Relaxed structures: Hf2RuGe2

Films of Hf2RuGe2 with (100) faces were cut to different thicknesses. Each has the bulk's composition, and bare surfaces. Indices refer to the conventional cell of the ordered crystal (P4/mbm). The in-plane lattice was held at the bulk's, and all atoms relaxed.

The (100) surface of Hf2RuGe2 (P4/mbm), 6.4 Å film, relaxed in r2SCAN:
10
Lattice="6.4187 0 0 0 4.1288 0 0 0 18.4014" pbc="T T F"
Ge 2.249 2.064 6.421
Hf 4.852 0 6.804
Ru 6.392 2.064 7.627
Hf 1.843 0 8.402
Ge 3.919 2.064 8.399
Hf 5.052 0 9.999
Ge 0.71 2.064 10.002
Ru 3.183 2.064 10.775
Hf 1.642 0 11.597
Ge 5.459 2.064 11.981

The (100) surface of Hf2RuGe2 (P4/mbm), 6.4 Å film, relaxed in PBEsol:
10
Lattice="6.394 0 0 0 4.0921 0 0 0 18.4014" pbc="T T F"
Ge 2.236 2.046 6.42
Hf 4.837 0 6.81
Ru 6.368 2.046 7.637
Hf 1.843 0 8.425
Ge 3.898 2.046 8.397
Hf 5.04 0 9.977
Ge 0.701 2.046 10.004
Ru 3.171 2.046 10.765
Hf 1.64 0 11.592
Ge 5.433 2.046 11.981

The (100) surface of Hf2RuGe2 (P4/mbm), 9.6 Å film, relaxed in r2SCAN:
15
Lattice="6.4187 0 0 0 4.1288 0 0 0 21.5984" pbc="T T F"
Ge 2.184 2.064 6.396
Hf 4.871 0 6.748
Ru 6.352 2.064 7.608
Hf 1.905 0 8.367
Ge 3.9 2.064 8.367
Hf 5.078 0 9.839
Ge 0.861 2.064 9.888
Ru 3.209 2.064 10.799
Ge 5.558 2.064 11.71
Hf 1.341 0 11.76
Hf 4.514 0 13.231
Ge 2.518 2.064 13.231
Ru 0.066 2.064 13.99
Hf 1.548 0 14.85
Ge 4.234 2.064 15.202

The (100) surface of Hf2RuGe2 (P4/mbm), 9.6 Å film, relaxed in PBEsol:
15
Lattice="6.394 0 0 0 4.0921 0 0 0 21.5984" pbc="T T F"
Ge 2.188 2.046 6.417
Hf 4.835 0 6.759
Ru 6.328 2.046 7.62
Hf 1.922 0 8.41
Ge 3.888 2.046 8.388
Hf 5.087 0 9.828
Ge 0.862 2.046 9.894
Ru 3.197 2.046 10.799
Ge 5.532 2.046 11.704
Hf 1.307 0 11.771
Hf 4.472 0 13.189
Ge 2.506 2.046 13.211
Ru 0.066 2.046 13.979
Hf 1.559 0 14.839
Ge 4.206 2.046 15.181

The (100) surface of Hf2RuGe2 (P4/mbm), 12.8 Å film, relaxed in r2SCAN:
20
Lattice="6.4187 0 0 0 4.1288 0 0 0 24.7954" pbc="T T F"
Ge 2.186 2.064 6.363
Hf 4.888 0 6.709
Ru 6.365 2.064 7.589
Hf 1.911 0 8.333
Ge 3.907 2.064 8.334
Hf 5.089 0 9.784
Ge 0.913 2.064 9.872
Ru 3.257 2.064 10.773
Ge 5.596 2.064 11.692
Hf 1.19 0 11.807
Hf 4.399 0 12.988
Ge 2.387 2.064 13.103
Ru 0.048 2.064 14.023
Ge 4.122 2.064 14.924
Hf 1.88 0 15.012
Hf 5.121 0 16.462
Ge 0.698 2.064 16.462
Ru 3.155 2.064 17.206
Hf 1.679 0 18.087
Ge 5.395 2.064 18.432

The (100) surface of Hf2RuGe2 (P4/mbm), 12.8 Å film, relaxed in PBEsol:
20
Lattice="6.394 0 0 0 4.0921 0 0 0 24.7954" pbc="T T F"
Ge 2.187 2.046 6.398
Hf 4.843 0 6.73
Ru 6.335 2.046 7.611
Hf 1.929 0 8.387
Ge 3.893 2.046 8.365
Hf 5.102 0 9.779
Ge 0.908 2.046 9.887
Ru 3.237 2.046 10.782
Ge 5.564 2.046 11.693
Hf 1.171 0 11.821
Hf 4.368 0 12.974
Ge 2.367 2.046 13.102
Ru 0.04 2.046 14.013
Ge 4.105 2.046 14.909
Hf 1.905 0 15.017
Hf 5.126 0 16.408
Ge 0.696 2.046 16.43
Ru 3.138 2.046 17.184
Hf 1.646 0 18.066
Ge 5.384 2.046 18.398
